Relaxed structures: TiCu2Al

Hydrostatic pressure was applied to TiCu2Al. The atoms and the lattice relaxed at each pressure.

TiCu2Al (Fm-3m), at 4 GPa, relaxed in PBEsol (VASP):
{"group": "Fm-3m", "cell": {"a": 5.91}, "sites": [["Al", "4a", 0, 0, 0], ["Cu", "8c", 0.25, 0.25, 0.25], ["Ti", "4b", 0, 0, 0.5]]}

TiCu2Al (Fm-3m), at 4 GPa, relaxed in LDA (GPAW):
{"group": "Fm-3m", "cell": {"a": 5.848}, "sites": [["Al", "4a", 0, 0, 0], ["Cu", "8c", 0.25, 0.25, 0.25], ["Ti", "4b", 0, 0, 0.5]]}

TiCu2Al (Fm-3m), at 4 GPa, relaxed in r2SCAN (GPAW):
{"group": "Fm-3m", "cell": {"a": 5.94}, "sites": [["Al", "4a", 0, 0, 0], ["Cu", "8c", 0.25, 0.25, 0.25], ["Ti", "4b", 0, 0, 0.5]]}

TiCu2Al (Fm-3m), at 8 GPa, relaxed in PBEsol (VASP):
{"group": "Fm-3m", "cell": {"a": 5.865}, "sites": [["Al", "4a", 0, 0, 0], ["Cu", "8c", 0.25, 0.25, 0.25], ["Ti", "4b", 0, 0, 0.5]]}

TiCu2Al (Fm-3m), at 8 GPa, relaxed in LDA (GPAW):
{"group": "Fm-3m", "cell": {"a": 5.806}, "sites": [["Al", "4a", 0, 0, 0], ["Cu", "8c", 0.25, 0.25, 0.25], ["Ti", "4b", 0, 0, 0.5]]}

TiCu2Al (Fm-3m), at 8 GPa, relaxed in r2SCAN (GPAW):
{"group": "Fm-3m", "cell": {"a": 5.895}, "sites": [["Al", "4a", 0, 0, 0], ["Cu", "8c", 0.25, 0.25, 0.25], ["Ti", "4b", 0, 0, 0.5]]}

TiCu2Al (Fm-3m), at 16 GPa, relaxed in PBEsol (VASP):
{"group": "Fm-3m", "cell": {"a": 5.786}, "sites": [["Al", "4a", 0, 0, 0], ["Cu", "8c", 0.25, 0.25, 0.25], ["Ti", "4b", 0, 0, 0.5]]}

TiCu2Al (Fm-3m), at 16 GPa, relaxed in LDA (GPAW):
{"group": "Fm-3m", "cell": {"a": 5.734}, "sites": [["Al", "4a", 0, 0, 0], ["Cu", "8c", 0.25, 0.25, 0.25], ["Ti", "4b", 0, 0, 0.5]]}

TiCu2Al (Fm-3m), at 16 GPa, relaxed in r2SCAN (GPAW):
{"group": "Fm-3m", "cell": {"a": 5.817}, "sites": [["Al", "4a", 0, 0, 0], ["Cu", "8c", 0.25, 0.25, 0.25], ["Ti", "4b", 0, 0, 0.5]]}
